Relaxed structures: TaMoGe2Si2

The outermost plane of Ge on both faces of a (100) film of TaMoGe2Si2 was replaced by C, Ti or Pd. The film has 12 atoms in its cell. They relaxed, at the in-plane lattice that an earlier step gave it.

A (100) film of TaMoGe2Si2, about 8 Å thick (on the ordered crystal's own axes), relaxed in PBEsol (VASP):
12
Lattice="3.2799 0 0 0 6.568 0 0 0 19.7661" pbc="T T F"
Ge 0 3.166 6.52
Si 0 0.14 6.728
Ta 1.64 4.915 7.812
Mo 1.64 1.665 7.917
Si 0 3.331 9.194
Ge 0 6.536 9.23
Ge 1.64 1.685 10.536
Si 1.64 4.89 10.572
Mo 0 6.556 11.849
Ta 0 3.306 11.954
Si 1.64 1.513 13.038
Ge 1.64 5.055 13.246

A (100) film of TaMoGe2Si2, about 8 Å thick (on the ordered crystal's own axes), with C for the outermost Ge, relaxed in PBEsol (VASP):
12
Lattice="3.2799 0 0 0 6.568 0 0 0 19.7295" pbc="T T F"
Si 0 0.145 6.633
C 0 3.276 7.415
Ta 1.64 4.712 7.751
Mo 1.64 1.819 7.902
Ge 0 0 9.139
Si 0 3.274 9.393
Si 1.64 4.947 10.337
Ge 1.64 1.653 10.59
Mo 0 6.402 11.828
Ta 0 3.509 11.979
C 1.64 4.945 12.314
Si 1.64 1.508 13.097

A (100) film of TaMoGe2Si2, about 8 Å thick (on the ordered crystal's own axes), with Ti for the outermost Ge, relaxed in PBEsol (VASP):
12
Lattice="3.2799 0 0 0 6.568 0 0 0 19.7295" pbc="T T F"
Ti 0 3.024 6.459
Si 0 0.189 6.579
Ta 1.64 4.924 7.768
Mo 1.64 1.675 7.936
Si 0 3.357 9.157
Ge 0 6.509 9.171
Ge 1.64 1.712 10.559
Si 1.64 4.864 10.573
Mo 0 6.546 11.793
Ta 0 3.297 11.962
Si 1.64 1.464 13.151
Ti 1.64 5.197 13.271

A (100) film of TaMoGe2Si2, about 8 Å thick (on the ordered crystal's own axes), with Pd for the outermost Ge, relaxed in PBEsol (VASP):
12
Lattice="3.2799 0 0 0 6.568 0 0 0 19.7295" pbc="T T F"
Pd 0 3.199 6.361
Si 0 0.2 6.663
Ta 1.64 4.911 7.772
Mo 1.64 1.678 7.934
Si 0 3.324 9.166
Ge 0 6.542 9.199
Ge 1.64 1.679 10.531
Si 1.64 4.897 10.564
Mo 0 6.543 11.795
Ta 0 3.31 11.957
Si 1.64 1.453 13.066
Pd 1.64 5.022 13.369
